Relaxed structures: GaAlSb2

The amount of Zn in GaAlSb2 was varied, by putting it in place of one Ga atom in cells of 28 and 16 atoms. In each cell the atoms and the lattice relaxed.

Zn substituting for Ga in GaAlSb2 (R3m), 14.3% Zn, relaxed in PBE (VASP):
{"group": "R3", "cell": {"a": 11.608, "c": 21.569}, "sites": [["Al", "3a", 0, 0, 0.8579], ["Al", "9b", 0.0482, 0.8087, 0.5233], ["Al", "9b", 0.1442, 0.4308, 0.8571], ["Ga", "9b", 0.0468, 0.807, 0.0243], ["Ga", "9b", 0.1443, 0.4274, 0.357], ["Sb", "3a", 0, 0, 0.233], ["Sb", "3a", 0, 0, 0.7324], ["Sb", "9b", 0.047, 0.8125, 0.3986], ["Sb", "9b", 0.0486, 0.8098, 0.8995], ["Sb", "9b", 0.1413, 0.4281, 0.7319], ["Sb", "9b", 0.1432, 0.4287, 0.2321], ["Zn", "3a", 0, 0, 0.3557]]}

Zn substituting for Ga in GaAlSb2 (R3m), 25% Zn, relaxed in PBE (VASP):
{"group": "R3m", "cell": {"a": 8.747, "c": 21.679}, "sites": [["Al", "3a", 0, 0, 0], ["Al", "9b", 0.0035, 0.5017, 0.9991], ["Ga", "9b", 0.1685, 0.3369, 0.8335], ["Sb", "3a", 0, 0, 0.3768], ["Sb", "3a", 0, 0, 0.8752], ["Sb", "9b", 0.0009, 0.5005, 0.3757], ["Sb", "9b", 0.1695, 0.3389, 0.2085], ["Zn", "3a", 0, 0, 0.4977]]}
